InGa3Se2S2 (Pm)

The starting structure is that of GaSe (R3m), with 1/4 of the Ga replaced by In and 1/2 of the Se replaced by S in one ordered arrangement.

Method
We optimised the atoms and lattice with plane-wave PBE+D3(BJ) in GPAW, keeping the symmetry. We then ran the hybrid HSE06@PBE (GPAW) on the result. For comparison we relaxed it with the machine-learned potential SevenNet-0+D3(BJ).

Computing times, on virtual CPUs of a shared server
Method | k-points | One run
PBE+D3(BJ) (GPAW) | 3×7×2 | 2.4 min on 4 CPUs
HSE06@PBE (GPAW) | 2×4×1 | 85 s on 4 CPUs
SevenNet-0+D3(BJ) | n/a | under 1 s on 1 CPU
One run is the wall time to compute the 16-atom cell from scratch, at fixed geometry with those k-points, plus any analysis of its bands, orbitals and charges, which differs between methods.

The formation energy's elemental references include the S8 molecule.

Structure
The crystal is monoclinic (Pm). Its primitive cell in extended XYZ format, in Å:
16
Lattice="9.074 0 0.3022 0 3.7538 0 -3.2549 0 11.3428" pbc="T T T"
S 5.849 0 6.699
S 0.374 1.877 5.904
S 4.478 1.877 3.899
S 6.279 1.877 0.302
Ga 1.773 0 6.341
Ga 3.977 0 5.274
Ga 3.284 1.877 9.296
Ga 5.466 1.877 8.127
Ga 0.359 1.877 3.541
Ga 2.586 1.877 2.462
Se 1.735 0 8.816
Se 7.84 0 3.514
Se 3.291 0 1.005
Se -1.417 1.877 8.973
In 7.845 0 0.877
In -2.028 0 10.698

Stability
At 0 K, SevenNet-0+D3(BJ) finds no imaginary vibration in a supercell of 64 atoms.

Properties
Band gap (eV): PBE+D3(BJ) gives 0.99, HSE06@PBE gives 1.71
Formation energy (eV/atom): PBE+D3(BJ) gives −0.612, SevenNet-0+D3(BJ) gives −0.619
Volume per atom (Å³): PBE+D3(BJ) gives 24.38, SevenNet-0+D3(BJ) gives 24.60
Bulk modulus (GPa): SevenNet-0+D3(BJ) gives 29

In PBE+D3(BJ) the gap is direct; the valence edge is mainly S p and Se p.